Relaxed structures: Pb2Sn4Se3Te3

Films of Pb2Sn4Se3Te3 with (110) faces were cut to different thicknesses. Each has the bulk's composition, and bare surfaces. Indices refer to the conventional cell of the ordered crystal (P2/m). On the hexagonal axes of the simpler crystal in which Se and Te aren't told apart, (110) is of the type {10-10}. The in-plane lattice was held at the bulk's, and all atoms relaxed.

The (110) surface of Pb2Sn4Se3Te3 (P2/m), 3.8 Å film, relaxed in PBEsol (VASP):
12
Lattice="10.7182 0.0014 0 -0.0156 8.7056 0 0 0 15.6583" pbc="T T F"
Sn 4.263 4.252 6.225
Te 8.71 4.345 6.747
Sn 3.745 0.148 6.764
Se 1.762 4.353 6.891
Pb 0 2.189 7.829
Se 5.359 2.19 7.829
Pb -0.008 6.542 7.829
Te 5.352 6.543 7.829
Se 8.957 0.028 8.767
Te 2.009 0.035 8.911
Sn 6.974 4.232 8.894
Sn 6.455 0.128 9.433

The (110) surface of Pb2Sn4Se3Te3 (P2/m), 7.6 Å film, relaxed in PBEsol (VASP):
24
Lattice="10.7182 0.0014 0 -0.0156 8.7056 0 0 0 19.4354" pbc="T T F"
Te 8.952 4.364 6.204
Se 9.147 0.064 6.454
Sn 3.431 0.177 7.112
Sn 3.275 4.24 7.228
Pb 10.66 6.586 7.279
Pb 10.654 2.215 7.43
Te 4.997 6.538 7.91
Se 4.951 2.236 8.007
Sn 7.444 0.09 8.697
Sn 7.331 4.315 8.727
Te 1.682 0.024 9.51
Se 1.758 4.358 9.551
Se 8.961 2.212 9.884
Te 9.037 6.546 9.925
Sn 3.388 2.255 10.709
Sn 3.275 6.479 10.739
Se 5.768 4.334 11.428
Te 5.722 0.032 11.525
Pb 0.065 4.354 12.006
Sn 7.444 2.33 12.207
Pb 0.043 8.689 12.157
Sn 7.288 6.392 12.323
Se 1.572 6.505 12.981
Te 1.767 2.205 13.231

The (110) surface of Pb2Sn4Se3Te3 (P2/m), 11.3 Å film, relaxed in PBEsol (VASP):
36
Lattice="10.7182 0.0014 0 -0.0156 8.7056 0 0 0 23.2125" pbc="T T F"
Te 8.619 4.343 6.471
Se 8.867 0.056 6.693
Sn 3.643 0.155 6.866
Sn 3.4 4.268 7.025
Pb 10.423 6.559 7.495
Pb 10.446 2.214 7.648
Se 5.144 2.258 7.829
Te 5.259 6.516 7.764
Sn 7.293 0.146 8.924
Sn 7.187 4.252 9.018
Te 1.886 0.014 9.147
Se 1.851 4.375 9.229
Se 8.995 2.206 10.225
Te 8.868 6.553 10.188
Sn 3.681 2.298 10.383
Sn 3.629 6.453 10.416
Pb 0.008 0.026 11.606
Te 5.368 0.027 11.606
Pb 0.001 4.379 11.606
Se 5.36 4.38 11.606
Sn 7.09 2.306 12.797
Sn 7.038 6.461 12.83
Te 1.851 2.206 13.025
Se 1.724 6.553 12.988
Se 8.868 4.384 13.983
Te 8.849 0.04 14.065
Sn 3.533 4.507 14.195
Sn 3.427 8.613 14.289
Te 5.461 2.243 15.448
Se 5.576 6.501 15.384
Pb 0.273 6.545 15.565
Pb 0.296 2.2 15.718
Sn 7.319 4.491 16.188
Sn 7.077 8.604 16.347
Se 1.853 8.703 16.52
Te 2.1 4.416 16.742
